Crystal record: HfSnS2 (R-3m)

The starting structure is a calculated one from the Alexandria database (agm002781005).

How was it computed?
We optimised the atoms and lattice with plane-wave r2SCAN in our DFT code, keeping the symmetry. For comparison we relaxed it with the hybrid HSE06 (our DFT code).

Computing times, on virtual CPUs of a shared AMD EPYC server
Method | k-points | One run
r2SCAN (our DFT code) | 12×12×12 | 62 s on 1 CPU
r2SCAN (VASP) | 12×12×12 | not given
r2SCAN+SOC (our DFT code) | 12×12×12 | 87 s on 2 CPUs
HSE06 (our DFT code) | 10×10×10 | 45 s on 8 CPUs
HISS (our DFT code) | 10×10×10 | 68 s on 8 CPUs
One run is the wall time to compute the 4-atom cell from scratch, at fixed geometry with those k-points, plus any analysis of its bands, orbitals and charges, which differs between methods.

The formation energy's elemental references include the S8 molecule. The plasma energy is the unscreened one, from the bands' slopes on the Fermi surface, which was sampled on a fine grid of its own, and not on the k-mesh. It is not the plasmon's energy, which is shifted by transitions between bands. Among metals that have been measured, Drude fits to optical data mostly come within 10% of such values for simple and noble metals. They are up to about 40% lower for transition metals and their compounds, and lower still for strongly correlated ones. The mean over directions is a root mean square, and can be far from the value in any one direction: here the values in the basal plane and along c differ by a factor of up to 1.7. Spin-orbit coupling can matter with Hf: in tests on metals with 5d elements, it lowered the plasma energy by 5% typically and 17% at most. The product ρλ of resistivity and mean free path follows from the Fermi surface alone, which was sampled on a fine grid of its own, and not on the k-mesh. It assumes one mean free path λ for all electrons, and gives neither ρ nor λ by itself. The smaller it is, the less resistivity a thin film's or wire's surfaces add. As a guide to real films it is rough: among metals that have been measured, fits to resistivity against thickness match it for some, and are larger for most, at times tenfold. The mean over directions is a harmonic one, and can be far from the value in any one direction: here the values in the basal plane and along c differ by a factor of up to 2.2. Spin-orbit coupling can matter with Hf: in tests on W and Pt, it raised ρλ by 10 to 25%. HSE06 tends to make a metal's bands too wide and its moments too large, so a GGA is often nearer to measurement.

Where are the atoms?
The crystal is trigonal (R-3m). Its primitive cell in POSCAR format:
HfSnS2
1.0
3.5394 0 0
-1.7697 -3.0652 0
0 2.0435 -8.7708
S Sn Hf
2 1 1
Direct
0.6093 0.2186 0.8279
0.3907 0.7814 0.1721
0.5 0 0.5
0 0 0

What does the calculation predict?
Property | Method and value
Formation energy (eV/atom) | r2SCAN gives −1.230, HSE06 gives −1.161
Volume per atom (Å³) | r2SCAN gives 23.79, HSE06 gives 23.68
Drude plasma energy (mean over directions), in eV | r2SCAN gives 5.26
Resistivity times mean free path, ρλ (mean over directions), in 10⁻¹⁶ Ω m² | r2SCAN gives 13.9

It has no band gap in r2SCAN, and the states at the Fermi level are mainly Hf d and Sn p. It has none in HSE06 or HISS either.

What is known of its stability?
At 0 K, r2SCAN finds no imaginary vibration at the zone centre, though PBEsol in our DFT code finds an imaginary vibration in a supercell of 256 atoms, which may only come from too few k-points.